Trigonal HfNb2Te6 from first principles

This crystal was derived from HfTe2 (P-3m1) by replacing 66.7% of the Hf by Nb in an ordered pattern.

r2SCAN+D3(BJ): meta-GGA DFT (VASP), gave the structure
HSE06+D3(BJ): hybrid DFT (VASP), at the r2SCAN+D3(BJ) geometry
rev-vdW-DF2: plane-wave DFT (VASP), relaxed for itself

Computing times, on virtual CPUs of a shared Intel Xeon server
Method | k-points | One run
r2SCAN+D3(BJ) (VASP) | 5×6×6 | not given
r2SCAN+D3(BJ) (GPAW) | 5×6×6 | 7.7 min on 8 CPUs
rev-vdW-DF2 (VASP) | 5×6×6 | not given
r2SCAN (VASP) | 5×6×6 | not given
HSE06+D3(BJ) (VASP) | 6×6×6 | not given
HSE12s (VASP) | 6×6×6 | not given
PBEsol+DMFT (w2dynamics) | 6×6×6 | not given
One run is the wall time to compute the 9-atom cell from scratch, at fixed geometry with those k-points, plus any analysis of its bands, orbitals and charges, which differs between methods. HSE06+D3(BJ) (VASP) takes its exact exchange from every second k-point along each axis. DMFT's k-points and times are for primitive cells, which can have fewer atoms, and one run covers its bands and all the iterations of its loop.

HSE06+D3(BJ) tends to make a metal's bands too wide and its moments too large, so a GGA is often nearer to measurement. The density of states is a broadened average over interpolated bands, and can be 20% or more from the value at the Fermi level itself.

data_HfNb2Te6
_symmetry_space_group_name_H-M 'P-31m'
_symmetry_Int_Tables_number 162
_cell_length_a 6.513
_cell_length_b 6.513
_cell_length_c 6.799
_cell_angle_alpha 90
_cell_angle_beta 90
_cell_angle_gamma 120
loop_
_atom_site_label
_atom_site_fract_x
_atom_site_fract_y
_atom_site_fract_z
Te1 0 0.3371 0.265
Nb1 0.3333 0.6667 0
Hf1 0 0 0

Property | r2SCAN+D3(BJ) | HSE06+D3(BJ) | rev-vdW-DF2
Formation energy (eV/atom) | −0.636 | n/a | −0.536
Volume per atom (Å³) | 27.75 | n/a | 27.20
Bulk modulus (GPa) | n/a | n/a | 37
Density of states within 0.4 eV of E_F (states/eV per atom) | 0.55 | 0.44 | 0.60
Shear modulus (GPa) | n/a | n/a | 25

It has no band gap in r2SCAN+D3(BJ), and the states at the Fermi level are mainly Nb d. It has none in HSE06+D3(BJ) or HSE12s either. Dynamical mean-field theory (PBEsol+DMFT in w2dynamics; U = 3 eV and J = 0.48 eV on Nb d; a static U of 2 eV on Te p) describes the paramagnet at 600 K. Such results depend on U and J, and some true Mott insulators stay metals. The paramagnet is a Fermi liquid. It has a mass enhancement of 1.2 and no large unscreened d moment.

At 0 K, rev-vdW-DF2 finds no imaginary vibration at the zone centre. Its r2SCAN+D3(BJ) energy of mixing from HfTe2 and NbTe2 in the P-3m1 structure is +30 meV/atom.